Crystal record: Mn3Fe3Co2 (P-4m2)

The starting structure is that of Fe3Co (P4/mmm), with half of the Fe replaced by Mn in one ordered arrangement.

We optimised the atoms and lattice with plane-wave PBEsol in our DFT code, keeping the symmetry. We then ran LDA (VASP) on the result. For comparison we relaxed it with the machine-learned potential MACE-MPA-0.

Computing times, on virtual CPUs of a shared Intel Xeon (Granite Rapids) server
Method | k-points | One run
PBEsol (our DFT code) | 9×9×7 | 71 s on 8 CPUs
LDA (VASP) | 9×9×7 | not given
MACE-MPA-0 | n/a | under 1 s on 1 CPU
One run is the wall time to compute the 8-atom cell from scratch, at fixed geometry with those k-points, plus any analysis of its bands, orbitals and charges, which differs between methods.

The formation energy's elemental references include antiferromagnetic fcc Mn. The density of states is a broadened average over interpolated bands, and can be 20% or more from the value at the Fermi level itself. The spins were started parallel, and another order may lie lower. The k-mesh alone can make changes of about 3% in the density of states, so its trend here is hardly resolved.

The crystal is tetragonal (P-4m2). Its primitive cell in fractional coordinates:
a, b, c = 3.956, 3.956, 5.613 Å; α, β, γ = 90°, 90°, 90°
Mn 0.5 0.5 0
Mn 0 0.5 0.2439
Mn 0.5 0 0.7561
Fe 0.5 0 0.2553
Fe 0.5 0.5 0.5
Fe 0 0.5 0.7447
Co 0 0 0
Co 0 0 0.5

Property | Method and value
Formation energy (eV/atom) | MACE-MPA-0 gives 0.047
Bulk modulus (GPa) | MACE-MPA-0 gives 136
Density of states within 0.4 eV of E_F (states/eV per atom) | LDA gives 1.36

r2SCAN in our DFT code has no result, as it didn't converge within the allowed steps.

At 0 K, MACE-MPA-0 finds no imaginary vibration in a supercell of 64 atoms. In PBEsol it is unstable against its elements.